Relaxed structures: AlIn3S4

The Al and In atoms of AlIn3S4 were arranged in different patterns on the sites that they share. All patterns used one cell of 16 atoms with 8 of these sites, and the atoms and the lattice relaxed.

AlIn3S4 (C2/m), Cm order with 0% unlike pairs, relaxed in PBEsol (VASP):
{"group": "C2/m", "cell": {"a": 8.884, "b": 7.75, "c": 11.315, "beta": 112.57}, "sites": [["Al", "4i", 0.0071, 0, 0.3834], ["In", "4i", 0.0015, 0.5, 0.6214], ["In", "8j", 0.1205, 0.2472, 0.1218], ["S", "4i", 0.1784, 0.5, 0.8551], ["S", "4i", 0.1808, 0, 0.8287], ["S", "8j", 0.1561, 0.2326, 0.3527]]}
